Computed properties of Y6CoBiSb (P-6)

This crystal was derived from Y6CoBi2 (P-62m) by replacing 50% of the Bi by Sb in an ordered pattern.

How was it computed?
VASP relaxed the cell in r2SCAN, with PBE PAW potentials (Co, Y_sv, Sb, Bi_d), a 450 eV cutoff, Gaussian smearing of 0.1 eV. A copy was also relaxed with PBEsol (VASP), the machine-learned potential PET-OMat-S and SOGGA11 (VASP).

Computing times, on virtual CPUs of a shared Intel Xeon server
Method | k-points | One run
r2SCAN (VASP) | 5×5×8 | not given
PBEsol (VASP) | 5×5×8 | not given
SOGGA11 (VASP) | 5×5×8 | not given
PET-OMat-S | n/a | under 1 s on 1 CPU
PBEsol+DMFT (w2dynamics) | 8×6×6 | 7.4 min on 8 CPUs
One run is the wall time to compute the 9-atom cell from scratch, at fixed geometry with those k-points, plus any analysis of its bands, orbitals and charges, which differs between methods. DMFT's k-points and times are for primitive cells, which can have fewer atoms, and one run covers its bands and all the iterations of its loop.

The properties listed below are for a state with no moment on Co. SOGGA11 is a GGA of the Minnesota family, which keeps the gradient expansion to second order and was otherwise fitted to molecules. The density of states is a broadened average over interpolated bands, and can be 20% or more from the value at the Fermi level itself.

What does the calculation predict?
Method | Formation energy (eV/atom) | Volume per atom (Å³) | Bulk modulus (GPa) | Density of states within 0.4 eV of E_F (states/eV per atom)
r2SCAN | −0.604 | 27.38 | n/a | 1.08
PBEsol | −0.582 | 26.16 | n/a | 1.17
PET-OMat-S | −0.547 | 27.33 | 57 | n/a
SOGGA11 | n/a | 28.58 | n/a | 1.20

It has no band gap in r2SCAN. Dynamical mean-field theory (PBEsol+DMFT in w2dynamics; U = 7.3 eV and J = 0.88 eV on Co d; a static U of 2 eV on Sb p) describes the paramagnet at 600 K. Such results depend on U and J, and some true Mott insulators stay metals. The paramagnet is a Fermi liquid. It has a mass enhancement of 1.1 and no large unscreened d moment.

What is known of its stability?
At 0 K, PET-OMat-S finds a vibration that is very soft or unstable.

Where are the atoms?
data_Y6CoBiSb
_symmetry_space_group_name_H-M 'P-6'
_symmetry_Int_Tables_number 174
_cell_length_a 8.313
_cell_length_b 8.313
_cell_length_c 4.118
_cell_angle_alpha 90
_cell_angle_beta 90
_cell_angle_gamma 120
loop_
_atom_site_label
_atom_site_fract_x
_atom_site_fract_y
_atom_site_fract_z
Co1 0 0 0
Y1 0.0074 0.4011 0
Y2 0.233 0.2336 0.5
Sb1 0.3333 0.6667 0.5
Bi1 0.6667 0.3333 0.5